Computed properties of Mg4Zn3O7 (Cm)

The starting structure is that of MgO (Fm-3m), with 3/7 of the Mg replaced by Zn in one ordered arrangement.

Method
We optimised the atoms and lattice with plane-wave PBEsol in VASP, keeping the symmetry. For comparison we relaxed it with the machine-learned potential SevenNet-l3i5.

Computing times, on virtual CPUs of a shared server
Method | k-points | One run
PBEsol (VASP) | 9×9×4 | 2.7 min on 4 CPUs
SevenNet-l3i5 | n/a | 1.9 s on 1 CPU
One run is the wall time to compute the 14-atom cell from scratch, at fixed geometry with those k-points, plus any analysis of its bands, orbitals and charges, which differs between methods.

Structure
Monoclinic, Cm (No. 8), with a = 13.045 Å, b = 3.001 Å, c = 7.338 Å, β = 112.0°
O 2a (0.8566, 0, 0.072), 2a (0.1435, 0, 0.930), 2a (0.4281, 0, 0.779), 2a (0.7123, 0, 0.637), 2a (0.0021, 0, 0.507), 2a (0.2839, 0, 0.357), 2a (0.5737, 0, 0.218)
Mg 2a (0.5732, 0, 0.718), 2a (0.8565, 0, 0.569), 2a (0.1410, 0, 0.427), 2a (0.7149, 0, 0.142)
Zn 2a (0.9988, 0, 0.000), 2a (0.2861, 0, 0.853), 2a (0.4293, 0, 0.289)

Mg has 6 O at 2.09 to 2.12 Å; Zn has 6 O at 2.11 to 2.15 Å.

Properties
Property | PBEsol | SevenNet-l3i5
Band gap (eV) | 2.46 | n/a
Formation energy (eV/atom) | −2.211 | −2.105
Volume per atom (Å³) | 9.51 | 9.88
Bulk modulus (GPa) | n/a | 158
Harmonic-mean electron mass (m_e) | 0.279 | n/a

In PBEsol the gap is indirect; the valence edge is mainly O p and Zn d; the conduction edge is mainly Zn s and O s.

Experiment
The measured band gap is 5.242 eV at 0 K (Zhou et al., 2008; on samples of about this composition whose sites are disordered), while PBEsol gives 2.46 eV.

Stability
At 0 K, SevenNet-l3i5 finds no imaginary vibration in a supercell of 28 atoms.